Relaxed structures: Nb2CN

Films of Nb2CN with (11-20) faces were cut to different thicknesses. Each has the bulk's composition, and bare surfaces. The in-plane lattice was held at the bulk's, and all atoms relaxed.

Nb2CN (P3m1), relaxed in PBEsol (VASP):
{"group": "P3m1", "cell": {"a": 3.264, "c": 5.784}, "sites": [["C", "1a", 0, 0, 0.8677], ["N", "1c", "2/3", "1/3", 0.3663], ["Nb", "1a", 0, 0, 0.5182], ["Nb", "1c", "2/3", "1/3", 0.0179]]}

The (11-20) surface of Nb2CN (P3m1), 4.9 Å film, relaxed in PBEsol (VASP):
12
Lattice="5.7837 0 0 0 5.653 0 0 0 16.2543" pbc="T T F"
C 0.733 4.758 6.395
N 3.612 0.899 6.456
Nb 5.561 0.828 6.8
Nb 2.698 4.834 6.827
Nb 2.92 1.804 8.127
C 0.934 2.021 8.127
N 3.815 3.6 8.127
Nb 0.035 3.856 8.127
Nb 2.698 4.834 9.427
Nb 5.561 0.828 9.455
N 3.612 0.899 9.798
C 0.733 4.758 9.859

The (11-20) surface of Nb2CN (P3m1), 6.5 Å film, relaxed in PBEsol (VASP):
16
Lattice="5.7837 0 0 0 5.653 0 0 0 17.8815" pbc="T T F"
N 3.628 0.877 6.502
C 0.686 4.778 6.466
Nb 5.584 0.872 6.691
Nb 2.693 4.854 6.77
N 3.742 3.621 7.936
C 0.874 1.993 8.017
Nb 2.855 1.796 8.238
Nb 5.733 3.82 8.173
Nb 2.855 4.623 9.643
Nb 5.733 0.994 9.709
N 3.742 0.794 9.945
C 0.874 4.819 9.865
Nb 2.693 2.028 11.112
Nb 5.584 3.698 11.191
C 0.686 1.952 11.415
N 3.628 3.704 11.379

The (11-20) surface of Nb2CN (P3m1), 8.1 Å film, relaxed in PBEsol (VASP):
20
Lattice="5.7837 0 0 0 5.653 0 0 0 19.5087" pbc="T T F"
N 3.633 0.911 6.435
C 0.713 4.753 6.431
Nb 5.6 0.859 6.656
Nb 2.721 4.866 6.771
Nb 2.847 1.781 8.128
C 0.83 1.951 8.066
N 3.688 3.675 8.072
Nb 5.704 3.816 8.094
N 3.698 0.924 9.754
Nb 5.738 0.955 9.754
C 0.784 4.725 9.754
Nb 2.795 4.702 9.754
Nb 2.847 1.781 11.381
C 0.83 1.951 11.443
N 3.688 3.675 11.437
Nb 5.704 3.816 11.415
Nb 2.721 4.866 12.738
Nb 5.6 0.859 12.853
N 3.633 0.911 13.074
C 0.713 4.753 13.077

The (11-20) surface of Nb2CN (P3m1), 9.8 Å film, relaxed in PBEsol (VASP):
24
Lattice="5.7837 0 0 0 5.653 0 0 0 21.1358" pbc="T T F"
N 3.647 0.888 6.462
C 0.7 4.773 6.456
Nb 5.61 0.891 6.711
Nb 2.708 4.852 6.815
C 0.92 1.982 8.085
N 3.725 3.653 8.096
Nb 5.745 3.805 8.11
Nb 2.944 1.766 8.176
Nb 2.706 4.719 9.649
Nb 5.647 0.96 9.672
C 0.7 4.765 9.829
N 3.641 0.864 9.91
N 3.641 3.691 11.226
C 0.7 1.939 11.307
Nb 2.706 1.893 11.487
Nb 5.647 3.787 11.464
N 3.725 0.826 13.039
Nb 5.745 0.978 13.026
Nb 2.944 4.593 12.96
C 0.92 4.809 13.051
Nb 2.708 2.025 14.321
Nb 5.61 3.717 14.425
C 0.7 1.946 14.68
N 3.647 3.714 14.674
